Relaxed structures: Y6As2PS3

In Y6As2PS3, one S atom in 9 (site 2 of 2) was replaced by C, Se or Br. All runs used one cell of 36 atoms, in which the atoms and the lattice relaxed.

Y6As2PS3 (P-1), relaxed in r2SCAN:
{"group": "P-1", "cell": {"a": 4.004, "b": 7.996, "c": 8.942, "alpha": 77.25, "beta": 77.09, "gamma": 89.98}, "sites": [["As", "2i", 0.3334, "2/3", 0.3333], ["P", "1a", 0, 0, 0], ["S", "1c", 0, 0.5, 0], ["S", "2i", 0.3327, 0.1664, 0.3346], ["Y", "2i", 0.1635, 0.0808, 0.6728], ["Y", "2i", 0.1661, 0.5835, 0.6678], ["Y", "2i", 0.4996, 0.2422, 0.0007]]}

Y6As2PS3 (P-1), relaxed in PBEsol:
{"group": "P-1", "cell": {"a": 3.954, "b": 7.891, "c": 8.826, "alpha": 77.34, "beta": 77.1, "gamma": 89.98}, "sites": [["As", "2i", 0.3335, 0.6665, 0.3333], ["P", "1a", 0, 0, 0], ["S", "1c", 0, 0.5, 0], ["S", "2i", 0.3327, 0.1663, 0.3348], ["Y", "2i", 0.1641, 0.0796, 0.6714], ["Y", "2i", 0.1656, 0.5852, 0.6688], ["Y", "2i", 0.499, 0.2438, 0.0018]]}

Y6As2PS3 (P-1), relaxed in r2SCAN+D3(BJ)-ATM:
{"group": "P-1", "cell": {"a": 3.989, "b": 7.964, "c": 8.907, "alpha": 77.28, "beta": 77.09, "gamma": 89.98}, "sites": [["As", "2i", 0.3334, 0.6666, 0.3333], ["P", "1a", 0, 0, 0], ["S", "1c", 0, 0.5, 0], ["S", "2i", 0.3327, 0.1664, 0.3347], ["Y", "2i", 0.1636, 0.0807, 0.6725], ["Y", "2i", 0.166, 0.5838, 0.668], ["Y", "2i", 0.4995, 0.2426, 0.0009]]}

Y6As2PS3 (P-1), relaxed in HSE06:
{"group": "P-1", "cell": {"a": 3.99, "b": 7.969, "c": 8.913, "alpha": 77.27, "beta": 77.09, "gamma": 89.96}, "sites": [["As", "2i", 0.3334, 0.6666, 0.3334], ["P", "1a", 0, 0, 0], ["S", "1c", 0, 0.5, 0], ["S", "2i", 0.3326, 0.1664, 0.3347], ["Y", "2i", 0.1634, 0.0805, 0.6729], ["Y", "2i", 0.1659, 0.5838, 0.6681], ["Y", "2i", 0.4996, 0.2421, 0.0008]]}

C substituting for S (site 2 of 2) in Y6As2PS3 (P-1), 1 in 9, relaxed in r2SCAN:
36
Lattice="-1.7907 3.989 7.7556 -8.6777 5.9841 -0.0112 -8.6825 -5.9911 -0.0081" pbc="T T T"
P -8.68 -2 -0.006
P -17.308 -0.006 -0.004
Y -5.98 -2.002 0.63
Y -5.977 1.996 0.632
Y -14.419 -0.006 0.664
C -11.861 -0.004 1.282
S -3.206 1.988 1.295
S -11.876 3.994 1.264
Y -9.334 -0.006 1.842
Y -9.125 -3.99 1.872
Y -9.123 3.981 1.868
As -6.447 -0.004 2.564
As -15.071 1.989 2.567
As -6.388 3.99 2.583
Y -12.279 -1.826 3.073
Y -12.277 1.824 3.053
Y -3.659 -0.007 3.242
S -9.578 -2.004 3.881
S -9.571 1.996 3.874
S -9.582 5.983 3.868
Y -6.822 1.987 4.519
Y -15.502 3.983 4.512
Y -6.821 5.99 4.518
As -12.757 3.938 5.106
As -12.773 0.038 5.205
As -4.085 1.994 5.167
Y -10.044 -0.003 5.863
Y -10.05 3.979 5.864
Y -10.046 7.985 5.864
S -15.959 1.984 6.447
S -7.273 -0.003 6.455
S -7.266 3.987 6.458
Y -4.472 3.993 7.106
Y -13.21 5.811 7.24
Y -13.212 2.148 7.259
P -10.469 5.98 7.741

C substituting for S (site 2 of 2) in Y6As2PS3 (P-1), 1 in 9, relaxed in PBEsol:
36
Lattice="-1.7671 3.9394 7.6578 -8.5657 5.9096 -0.0116 -8.5707 -5.9168 -0.0085" pbc="T T T"
P -8.567 -1.975 -0.007
P -17.078 -0.006 -0.001
Y -5.892 -1.979 0.61
Y -14.238 -0.006 0.646
Y -5.889 1.973 0.614
S -11.724 3.938 1.244
C -11.708 -0.005 1.263
S -3.167 1.97 1.281
Y -9.212 -0.006 1.826
Y -9.02 -3.94 1.86
Y -9.017 3.93 1.853
As -6.369 -0.004 2.529
As -14.878 1.965 2.535
As -6.308 3.94 2.552
Y -12.117 -1.81 3.041
Y -12.112 1.808 3.011
Y -3.604 -0.008 3.185
S -9.457 -1.977 3.829
S -9.451 1.968 3.822
S -9.461 5.908 3.818
Y -6.748 1.962 4.472
Y -15.316 3.934 4.463
Y -6.747 5.915 4.472
As -12.591 3.882 5.035
As -12.609 0.044 5.142
As -4.031 1.97 5.1
Y -9.9 -0.003 5.781
Y -9.905 3.93 5.779
Y -9.901 7.886 5.781
S -7.175 -0.005 6.375
S -15.748 1.961 6.368
S -7.167 3.938 6.379
Y -4.42 3.945 7.03
Y -13.043 5.746 7.139
Y -13.048 2.113 7.169
P -10.333 5.905 7.642

C substituting for S (site 2 of 2) in Y6As2PS3 (P-1), 1 in 9, relaxed in HSE06:
36
Lattice="-1.7828 3.9765 7.73 -8.6491 5.9649 -0.0131 -8.6548 -5.9731 -0.01" pbc="T T T"
P -8.65 -1.995 -0.008
P -17.248 -0.008 -0.006
Y -5.96 -1.998 0.624
Y -5.956 1.99 0.626
Y -14.369 -0.006 0.658
C -11.822 -0.005 1.274
S -3.196 1.981 1.291
S -11.837 3.982 1.256
Y -9.307 -0.007 1.833
Y -9.098 -3.977 1.864
Y -9.094 3.966 1.86
As -6.429 -0.004 2.553
As -15.023 1.982 2.556
As -6.368 3.977 2.574
Y -12.234 1.816 3.036
Y -12.237 -1.818 3.059
Y -3.647 -0.008 3.227
S -9.546 -1.999 3.867
S -9.539 1.989 3.86
S -9.551 5.964 3.854
Y -6.801 1.98 4.504
Y -15.452 3.97 4.496
Y -6.799 5.971 4.503
As -4.07 1.988 5.149
As -12.713 3.921 5.082
As -12.731 0.041 5.188
Y -10.009 -0.003 5.842
Y -10.014 3.966 5.843
Y -10.01 7.959 5.843
S -7.248 -0.004 6.432
S -15.906 1.976 6.423
S -7.239 3.974 6.436
Y -4.454 3.982 7.085
Y -13.167 2.142 7.237
Y -13.164 5.79 7.214
P -10.432 5.961 7.713

Se substituting for S (site 2 of 2) in Y6As2PS3 (P-1), 1 in 9, relaxed in r2SCAN:
36
Lattice="-1.8168 4.0135 7.8098 -8.7382 6.0161 0.0064 -8.7408 -6.0199 0.0035" pbc="T T T"
P -8.734 2.007 0.006
Y -6.027 -2.009 0.634
Y -14.825 -0.003 0.629
Y -6.027 2.005 0.634
Se -11.973 -0.002 1.306
S -3.225 2.001 1.298
S -11.966 4.014 1.313
Y -9.186 -4.014 1.893
Y -9.132 -0.002 1.903
Y -9.184 4.011 1.896
As -6.41 -0.001 2.611
As -15.174 2.005 2.614
As -6.434 4.009 2.606
Y -12.407 -2.05 3.285
Y -3.649 0.001 3.255
Y -12.409 2.045 3.298
S -9.645 -2.009 3.907
S -9.646 2.006 3.911
S -9.643 6.017 3.912
Y -6.899 2.006 4.56
Y -15.636 4.011 4.567
Y -6.898 6.015 4.558
As -12.864 -0.016 5.198
As -4.126 2.006 5.209
As -12.865 4.027 5.23
Y -10.113 -0.004 5.921
Y -10.107 4.014 5.926
Y -10.109 8.024 5.924
S -7.334 0.001 6.512
S -16.071 2.003 6.516
S -7.332 4.012 6.512
Y -13.256 1.965 7.15
Y -4.537 4.012 7.18
Y -13.257 6.059 7.163
P -10.552 2.004 7.811
P -1.839 4.013 7.805

Se substituting for S (site 2 of 2) in Y6As2PS3 (P-1), 1 in 9, relaxed in PBEsol:
36
Lattice="-1.7864 3.9642 7.7068 -8.6234 5.942 -0.0008 -8.6278 -5.9483 -0.003" pbc="T T T"
P -8.621 1.981 0
Y -5.935 -1.985 0.612
Y -14.622 -0.005 0.598
Y -5.933 1.979 0.612
Se -11.819 -0.004 1.28
S -3.183 1.976 1.276
S -11.81 3.965 1.286
Y -9.078 -3.968 1.873
Y -9.022 -0.004 1.884
Y -9.075 3.962 1.877
As -6.323 -0.002 2.574
As -14.973 1.977 2.569
As -6.347 3.959 2.567
Y -12.23 -2.031 3.22
Y -3.585 0.001 3.198
Y -12.232 2.022 3.237
S -9.517 -1.986 3.848
S -9.517 1.98 3.852
S -9.513 5.942 3.853
Y -6.817 1.981 4.509
Y -15.44 3.96 4.508
Y -6.816 5.941 4.506
As -12.69 -0.02 5.116
As -4.067 1.98 5.137
As -12.693 3.978 5.154
Y -9.963 -0.005 5.823
Y -9.957 3.964 5.83
Y -9.958 7.925 5.825
S -7.231 -0.001 6.424
S -15.854 1.976 6.42
S -7.23 3.962 6.423
Y -13.091 1.936 7.053
Y -4.489 3.962 7.092
Y -13.093 5.987 7.07
P -10.409 1.977 7.702
P -1.812 3.963 7.7

Se substituting for S (site 2 of 2) in Y6As2PS3 (P-1), 1 in 9, relaxed in HSE06:
36
Lattice="-1.8095 4.0011 7.7841 -8.709 5.9962 0.0058 -8.7118 -6.0001 0.0015" pbc="T T T"
P -8.705 2 0.005
Y -6.008 -2.002 0.628
Y -14.777 -0.003 0.621
Y -6.007 1.998 0.629
Se -11.935 -0.002 1.3
S -3.214 1.995 1.293
S -11.926 4.001 1.308
Y -9.156 -4.001 1.884
Y -9.102 -0.002 1.894
Y -9.154 3.999 1.888
As -6.387 -0.001 2.602
As -15.122 1.998 2.603
As -6.411 3.996 2.597
Y -3.633 0.002 3.241
Y -12.362 -2.044 3.27
Y -12.364 2.04 3.285
S -9.613 -2.001 3.892
S -9.614 2 3.897
S -9.61 5.997 3.898
Y -6.878 2 4.546
Y -6.878 5.996 4.545
Y -15.587 3.998 4.552
As -12.82 -0.016 5.178
As -4.112 1.999 5.191
As -12.822 4.015 5.212
Y -10.077 -0.004 5.901
Y -10.071 4.001 5.906
Y -10.073 7.998 5.904
S -7.308 0.002 6.489
S -16.016 1.997 6.492
S -7.306 3.999 6.49
Y -13.21 1.958 7.126
Y -13.212 6.041 7.142
Y -4.522 3.999 7.159
P -10.516 1.998 7.784
P -1.833 4.001 7.779

Br substituting for S (site 2 of 2) in Y6As2PS3 (P-1), 1 in 9, relaxed in r2SCAN:
36
Lattice="-1.8184 4.022 7.815 -8.7459 6.0264 0.0077 -8.7459 -6.0264 0.001" pbc="T T T"
P -8.75 -2.007 0.003
P -8.749 2.007 0.015
Y -6.038 -2.014 0.63
Y -14.942 0.007 0.598
Y -6.035 2.009 0.629
Br -11.993 0 1.306
S -3.228 2.014 1.295
S -11.978 4.013 1.322
Y -9.19 -4.014 1.886
Y -9.051 -0.007 1.918
Y -9.191 4.02 1.9
As -6.382 0.001 2.618
As -15.168 2.006 2.609
As -6.423 4.024 2.597
Y -12.413 -2.126 3.333
Y -3.634 0 3.254
Y -12.426 2.137 3.371
S -9.655 -2.002 3.894
S -9.662 2.007 3.899
S -9.645 6.029 3.92
Y -6.915 2.012 4.564
Y -15.659 4.019 4.571
Y -6.904 6.028 4.553
As -12.863 -0.032 5.155
As -4.134 2.008 5.214
As -12.889 4.059 5.282
Y -10.117 0.006 5.921
Y -10.116 4.02 5.939
Y -10.115 8.039 5.929
S -7.33 -0.003 6.526
S -16.069 2.018 6.531
S -7.34 4.023 6.512
Y -13.242 1.891 7.097
Y -13.254 6.143 7.135
Y -4.55 4.025 7.191
P -1.876 4.02 7.8

Br substituting for S (site 2 of 2) in Y6As2PS3 (P-1), 1 in 9, relaxed in PBEsol:
36
Lattice="-1.7841 3.9732 7.709 -8.6282 5.953 -0.0033 -8.629 -5.9542 -0.0098" pbc="T T T"
P -8.634 -1.983 -0.007
P -8.633 1.983 0.004
Y -5.941 -1.988 0.605
Y -14.723 0.005 0.561
Y -5.939 1.984 0.603
Br -11.834 -0.001 1.274
S -3.184 1.983 1.27
S -11.817 3.971 1.289
Y -9.078 -3.967 1.864
Y -8.945 -0.005 1.896
Y -9.078 3.972 1.877
As -6.294 0.001 2.578
As -14.961 1.98 2.556
As -6.332 3.975 2.556
Y -3.567 0.001 3.193
Y -12.227 -2.102 3.252
Y -12.24 2.109 3.294
S -9.519 -1.981 3.832
S -9.526 1.984 3.838
S -9.509 5.955 3.856
Y -6.828 1.988 4.507
Y -15.455 3.969 4.505
Y -6.818 5.955 4.498
As -12.683 -0.034 5.068
As -4.071 1.983 5.139
As -12.709 4.011 5.196
Y -9.959 0.005 5.815
Y -9.959 3.972 5.834
Y -9.957 7.939 5.824
S -7.223 -0.002 6.43
S -15.845 1.991 6.424
S -7.234 3.974 6.417
Y -13.074 1.87 6.997
Y -13.086 6.068 7.042
Y -4.499 3.975 7.097
P -1.843 3.972 7.692

Br substituting for S (site 2 of 2) in Y6As2PS3 (P-1), 1 in 9, relaxed in r2SCAN+D3(BJ)-ATM:
36
Lattice="-1.8081 4.0061 7.7819 -8.709 6.003 0.0045 -8.7091 -6.0033 -0.0017" pbc="T T T"
P -8.713 -1.999 0.001
P -8.712 1.999 0.012
Y -6.009 -2.006 0.624
Y -14.873 0.006 0.589
Y -6.007 2.002 0.622
Br -11.943 0 1.297
S -3.214 2.005 1.288
S -11.928 3.999 1.312
Y -9.153 -3.999 1.879
Y -9.018 -0.006 1.91
Y -9.154 4.004 1.893
As -6.355 0.001 2.606
As -15.104 1.997 2.593
As -6.395 4.008 2.584
Y -3.616 0 3.237
Y -12.357 -2.117 3.31
Y -12.37 2.127 3.348
S -9.613 -1.995 3.875
S -9.62 1.999 3.88
S -9.603 6.005 3.9
Y -6.885 2.004 4.544
Y -15.593 4.002 4.549
Y -6.875 6.004 4.535
As -12.807 -0.032 5.129
As -4.114 2 5.191
As -12.833 4.043 5.255
Y -10.069 0.006 5.89
Y -10.069 4.005 5.908
Y -10.067 8.007 5.897
S -7.296 -0.003 6.496
S -15.999 2.009 6.498
S -7.307 4.007 6.483
Y -13.188 1.886 7.066
Y -13.2 6.117 7.105
Y -4.533 4.009 7.16
P -1.866 4.005 7.767

Br substituting for S (site 2 of 2) in Y6As2PS3 (P-1), 1 in 9, relaxed in HSE06:
36
Lattice="-1.8113 4.0097 7.7892 -8.717 6.0071 0.0069 -8.7161 -6.0059 -0.0012" pbc="T T T"
P -8.72 -1.999 0.002
P -8.72 2.001 0.014
Y -6.02 -2.006 0.623
Y -14.895 0.011 0.589
Y -6.017 2.001 0.623
Br -11.956 0.001 1.299
S -3.218 2.009 1.289
S -11.939 4 1.317
Y -9.16 -4.001 1.875
Y -9.02 -0.008 1.908
Y -9.161 4.011 1.891
As -6.357 0.002 2.61
As -15.116 2 2.598
As -6.399 4.011 2.587
Y -3.615 0.001 3.24
Y -12.365 -2.12 3.317
Y -12.381 2.134 3.359
S -9.621 -1.994 3.878
S -9.63 2.001 3.883
S -9.611 6.01 3.907
Y -6.884 6.009 4.539
Y -6.894 2.005 4.55
Y -15.611 4.007 4.554
As -12.819 -0.032 5.131
As -4.121 2.002 5.196
As -12.848 4.05 5.266
Y -10.08 0.008 5.903
Y -10.08 4.007 5.919
Y -10.08 8.016 5.909
S -7.303 -0.003 6.503
S -16.012 2.013 6.509
S -7.314 4.012 6.489
Y -13.193 1.883 7.073
Y -13.208 6.127 7.116
Y -4.535 4.014 7.17
P -1.872 4.008 7.773
